Crystal record: MnFeCo2As2 (Pmc21)

This crystal was modelled from MnCoGe (Pnma) by making a 1 + 1 superlattice of Mn and Fe (010) planes, then replacing Ge by As.

Structure relaxed by PBEsol in the program VASP. Also run on that structure: r2SCAN (VASP). Relaxed separately: the machine-learned potential MACE-MPA-0.

Computing times, on virtual CPUs of a shared Intel Xeon server
Method | k-points | One run
PBEsol (VASP) | 8×5×4 | not given
r2SCAN (VASP) | 8×5×4 | not given
MACE-MPA-0 | n/a | under 1 s on 1 CPU
PBEsol+DMFT (w2dynamics) | 10×6×6 | 13 min on 16 CPUs
One run is the wall time to compute the 12-atom cell from scratch, at fixed geometry with those k-points, plus any analysis of its bands, orbitals and charges, which differs between methods. DMFT's k-points and times are for primitive cells, which can have fewer atoms, and one run covers its bands and all the iterations of its loop.

The formation energy's elemental references include antiferromagnetic fcc Mn. The density of states is a broadened average over interpolated bands, and can be 20% or more from the value at the Fermi level itself. Bulk MnFeCo2As2 was computed with parallel spins. At its relaxed geometry under PBEsol, one antiparallel start ends about 195 meV per magnetic atom higher, and no other order was tried.

data_MnFeCo2As2
_symmetry_space_group_name_H-M 'Pmc21'
_symmetry_Int_Tables_number 26
_cell_length_a 3.562
_cell_length_b 6.809
_cell_length_c 5.985
_cell_angle_alpha 90
_cell_angle_beta 90
_cell_angle_gamma 90
loop_
_atom_site_label
_atom_site_fract_x
_atom_site_fract_y
_atom_site_fract_z
Fe1 0.5 0.4138 0.4686
Mn1 0 0.0832 0.5312
Co1 0.5 0.1875 0.8573
Co2 0 0.3112 0.1401
As1 0.5 0.1257 0.2385
As2 0 0.6182 0.2642

Formation energy (eV/atom): PBEsol gives −0.256, MACE-MPA-0 gives −0.208
Spin moment per atom (μB): PBEsol gives 0.88, r2SCAN gives 1.07
Volume per atom (Å³): PBEsol gives 12.10, MACE-MPA-0 gives 12.95
Bulk modulus (GPa): MACE-MPA-0 gives 141
Density of states within 0.4 eV of E_F (states/eV per atom): PBEsol gives 0.68, r2SCAN gives 0.56

It has no band gap in PBEsol, and the states at the Fermi level are mainly Fe d, Co d and Mn d. Dynamical mean-field theory (PBEsol+DMFT in w2dynamics; U = 7.3 eV and J = 0.88 eV on Co d; U = 6.6 eV and J = 0.82 eV on Fe d; U = 6 eV and J = 0.76 eV on Mn d; a static U of 2 eV on As p) describes the paramagnet at 600 K. Such results depend on U and J, and some true Mott insulators stay metals. The paramagnet is a bad metal, in which d electrons of Mn scatter too strongly to form quasiparticles, so it has no mass enhancement. It has unscreened d moments of up to 3.1 μB.

At 0 K, MACE-MPA-0 finds no imaginary vibration in a supercell of 24 atoms.